Relaxed structures: Sr3ZrFe2O9

In Sr3ZrFe2O9, one Fe atom in 6 was replaced by Mn or Rh. All runs used one cell of 45 atoms, in which the atoms and the lattice relaxed.

Sr3ZrFe2O9 (P-3m1), spin-polarized, relaxed in r2SCAN+rVV10:
{"group": "P-3m1", "cell": {"a": 5.538, "c": 6.81}, "sites": [["Fe", "2d", "1/3", "2/3", 0.8395], ["O", "3e", 0, 0.5, 0], ["O", "6i", 0.1726, 0.3452, 0.6776], ["Sr", "1a", 0, 0, 0], ["Sr", "2d", "1/3", "2/3", 0.3208], ["Zr", "1b", 0, 0, 0.5]]}

Mn substituting for Fe in Sr3ZrFe2O9 (P-3m1), 1 in 6, spin-polarized, relaxed in r2SCAN:
{"group": "R3", "cell": {"a": 9.616, "c": 20.502}, "sites": [["Fe", "3a", 0, 0, 0.2794], ["Fe", "3a", 0, 0, 0.9466], ["Fe", "9b", 0.0026, 0.6687, 0.7206], ["Mn", "3a", 0, 0, 0.612], ["O", "9b", 0.0004, 0.8292, 0.0025], ["O", "9b", 0.0024, 0.5037, 0.4433], ["O", "9b", 0.0034, 0.5095, 0.1063], ["O", "9b", 0.0058, 0.1624, 0.2238], ["O", "9b", 0.158, 0.0005, 0.5598], ["O", "9b", 0.1616, 0.1587, 0.3299], ["O", "9b", 0.1619, 0.8245, 0.1063], ["O", "9b", 0.1655, 0.0032, 0.8939], ["O", "9b", 0.1664, 0.668, 0.3337], ["Sr", "3a", 0, 0, 0.109], ["Sr", "3a", 0, 0, 0.4374], ["Sr", "3a", 0, 0, 0.7719], ["Sr", "9b", 0.0022, 0.6681, 0.8939], ["Sr", "9b", 0.0028, 0.334, 0.3336], ["Zr", "9b", 0.0003, 0.3311, 0.5004]]}

Mn substituting for Fe in Sr3ZrFe2O9 (P-3m1), 1 in 6, spin-polarized, relaxed in PBEsol (doubtful):
{"group": "R3", "cell": {"a": 9.445, "c": 20.189}, "sites": [["Fe", "3a", 0, 0, 0.2815], ["Fe", "3a", 0, 0, 0.6145], ["Fe", "9b", 0.0001, 0.6647, 0.0525], ["Mn", "3a", 0, 0, 0.9464], ["O", "9b", 0.0001, 0.1585, 0.5598], ["O", "9b", 0.0001, 0.8333, 0.3335], ["O", "9b", 0.0002, 0.1586, 0.2267], ["O", "9b", 0.0002, 0.1596, 0.8926], ["O", "9b", 0.0002, 0.5085, 0.4401], ["O", "9b", 0.1579, 0.8238, 0.1067], ["O", "9b", 0.1595, 0.8261, 0.4401], ["O", "9b", 0.1656, 0.6669, 0.6669], ["O", "9b", 0.1667, 0.6667, 0.3335], ["Sr", "3a", 0, 0, 0.1049], ["Sr", "3a", 0, 0, 0.4396], ["Sr", "3a", 0, 0, 0.7727], ["Sr", "9b", 0, 0.6668, 0.8945], ["Sr", "9b", 0.0018, 0.3348, 0.6666], ["Zr", "9b", 0.0007, 0.3348, 0.8332]]}

Mn substituting for Fe in Sr3ZrFe2O9 (P-3m1), 1 in 6, spin-polarized, relaxed in r2SCAN+rVV10:
{"group": "R3", "cell": {"a": 9.587, "c": 20.432}, "sites": [["Fe", "3a", 0, 0, 0.2802], ["Fe", "3a", 0, 0, 0.6129], ["Fe", "9b", 0.0022, 0.6683, 0.0537], ["Mn", "3a", 0, 0, 0.9455], ["O", "9b", 0.0007, 0.83, 0.3355], ["O", "9b", 0.0019, 0.504, 0.7764], ["O", "9b", 0.0029, 0.5092, 0.4397], ["O", "9b", 0.0051, 0.1621, 0.5575], ["O", "9b", 0.1581, 0.0005, 0.893], ["O", "9b", 0.1617, 0.8248, 0.4398], ["O", "9b", 0.1621, 0.1596, 0.6638], ["O", "9b", 0.165, 0.0031, 0.2271], ["O", "9b", 0.1664, 0.6678, 0.6669], ["Sr", "3a", 0, 0, 0.1057], ["Sr", "3a", 0, 0, 0.4424], ["Sr", "3a", 0, 0, 0.7714], ["Sr", "9b", 0.002, 0.6681, 0.2268], ["Sr", "9b", 0.0027, 0.3341, 0.6669], ["Zr", "9b", 0.0003, 0.3313, 0.8337]]}

Rh substituting for Fe in Sr3ZrFe2O9 (P-3m1), 1 in 6, spin-polarized, relaxed in r2SCAN:
{"group": "R3", "cell": {"a": 9.626, "c": 20.485}, "sites": [["Fe", "3a", 0, 0, 0.2796], ["Fe", "3a", 0, 0, 0.9466], ["Fe", "9b", 0.0004, 0.667, 0.0531], ["O", "9b", 0.0005, 0.5073, 0.1066], ["O", "9b", 0.0013, 0.1632, 0.2254], ["O", "9b", 0.0035, 0.8241, 0.6688], ["O", "9b", 0.0045, 0.8331, 0.0014], ["O", "9b", 0.1573, 0.8233, 0.1063], ["O", "9b", 0.161, 0.825, 0.7744], ["O", "9b", 0.1632, 0.0018, 0.5578], ["O", "9b", 0.1634, 0.0014, 0.8912], ["O", "9b", 0.165, 0.6692, 0.0014], ["Rh", "3a", 0, 0, 0.6147], ["Sr", "3a", 0, 0, 0.1071], ["Sr", "3a", 0, 0, 0.4399], ["Sr", "3a", 0, 0, 0.7754], ["Sr", "9b", 0.0001, 0.3355, 0.6661], ["Sr", "9b", 0.0003, 0.6648, 0.5599], ["Zr", "9b", 0.0006, 0.3335, 0.1663]]}

Rh substituting for Fe in Sr3ZrFe2O9 (P-3m1), 1 in 6, spin-polarized, relaxed in PBEsol:
{"group": "R3", "cell": {"a": 9.521, "c": 20.291}, "sites": [["Fe", "3a", 0, 0, 0.2812], ["Fe", "3a", 0, 0, 0.6139], ["Fe", "9b", 0.0018, 0.668, 0.3861], ["O", "9b", 0.0004, 0.5048, 0.4408], ["O", "9b", 0.0015, 0.1578, 0.5598], ["O", "9b", 0.0018, 0.1624, 0.2251], ["O", "9b", 0.0023, 0.8349, 0.3334], ["O", "9b", 0.0045, 0.8265, 0.002], ["O", "9b", 0.1578, 0.8242, 0.439], ["O", "9b", 0.1591, 0.8215, 0.1076], ["O", "9b", 0.166, 0.005, 0.8919], ["O", "9b", 0.1662, 0.1652, 0.6667], ["Rh", "3a", 0, 0, 0.9487], ["Sr", "3a", 0, 0, 0.1089], ["Sr", "3a", 0, 0, 0.4389], ["Sr", "3a", 0, 0, 0.7721], ["Sr", "9b", 0.001, 0.6693, 0.227], ["Sr", "9b", 0.0031, 0.3339, 0.333], ["Zr", "9b", 0.002, 0.3348, 0.1662]]}

Rh substituting for Fe in Sr3ZrFe2O9 (P-3m1), 1 in 6, spin-polarized, relaxed in r2SCAN+rVV10:
{"group": "R3", "cell": {"a": 9.598, "c": 20.422}, "sites": [["Fe", "3a", 0, 0, 0.2799], ["Fe", "3a", 0, 0, 0.9468], ["Fe", "9b", 0.0006, 0.6672, 0.0531], ["O", "9b", 0.0003, 0.5073, 0.1067], ["O", "9b", 0.0018, 0.1633, 0.2254], ["O", "9b", 0.0036, 0.8242, 0.6687], ["O", "9b", 0.0039, 0.833, 0.0013], ["O", "9b", 0.1575, 0.8236, 0.1061], ["O", "9b", 0.1607, 0.8246, 0.7745], ["O", "9b", 0.1629, 0.001, 0.8913], ["O", "9b", 0.1632, 0.002, 0.5578], ["O", "9b", 0.1652, 0.6694, 0.0013], ["Rh", "3a", 0, 0, 0.6149], ["Sr", "3a", 0, 0, 0.1073], ["Sr", "3a", 0, 0, 0.4402], ["Sr", "3a", 0, 0, 0.7758], ["Sr", "9b", 0.0001, 0.6646, 0.5598], ["Sr", "9b", 0.0002, 0.3354, 0.666], ["Zr", "9b", 0.0006, 0.3335, 0.1663]]}
